Trigonal ZrSi5Ge6 from first principles

This crystal was modelled from SnSi5Ge6 (P3m1; itself made from SiGe by substitution) by replacing Sn by Zr.

How was it computed?
We optimised the atoms and lattice with plane-wave PBE in VASP, keeping the symmetry. We then ran the hybrid HSE06 (VASP) on the result. For comparison we relaxed it with the machine-learned potential PET-OMat-S.

Computing times, on virtual CPUs of a shared server
Method | k-points | One run
PBE (VASP) | 8×8×2 | not given
MS2 (GPAW) | 8×8×2 | 5 min on 4 CPUs
HSE06 (VASP) | 5×5×1 | not given
PET-OMat-S | n/a | under 1 s on 1 CPU
One run is the wall time to compute the 12-atom cell from scratch, at fixed geometry with those k-points, plus any analysis of its bands, orbitals and charges, which differs between methods.

A machine-learned potential finds that this structure, once disturbed, distorts and gains at least 72 meV per atom. The HSE06 k-mesh misses a band edge, which was reached by a step of 0.15 eV along the PBE bands.

Where are the atoms?
The crystal is trigonal (P3m1). Its primitive cell in fractional coordinates:
a, b, c = 3.976, 3.976, 20.17 Å; α, β, γ = 90°, 90°, 120°
Si 0 0 0.0058
Si 0.3333 0.6667 0.1658
Si 0.6667 0.3333 0.3258
Si 0 0 0.4858
Si 0.6667 0.3333 0.8463
Ge 0.3333 0.6667 0.0455
Ge 0.6667 0.3333 0.2055
Ge 0 0 0.3654
Ge 0.3333 0.6667 0.5275
Ge 0.6667 0.3333 0.7272
Ge 0 0 0.8855
Zr 0.3333 0.6667 0.6637

Zr has 4 Ge at 2.63 to 2.75 Å; Si has 4 Ge at 2.40 to 2.44 Å.

What is known of its stability?
At 0 K, PET-OMat-S finds it unstable, with imaginary vibration at the zone centre (down to 27i cm⁻¹). In PBE it is unstable against its elements.

What does the calculation predict?
Property | Method and value
Band gap (eV) | PBE gives 0.12, HSE06 gives 0.50
Formation energy (eV/atom) | PBE gives 0.108, PET-OMat-S gives 0.103
Volume per atom (Å³) | PBE gives 23.01, PET-OMat-S gives 23.02

The tight-binding model GFN1-xTB has no result, as it failed a test of convergence.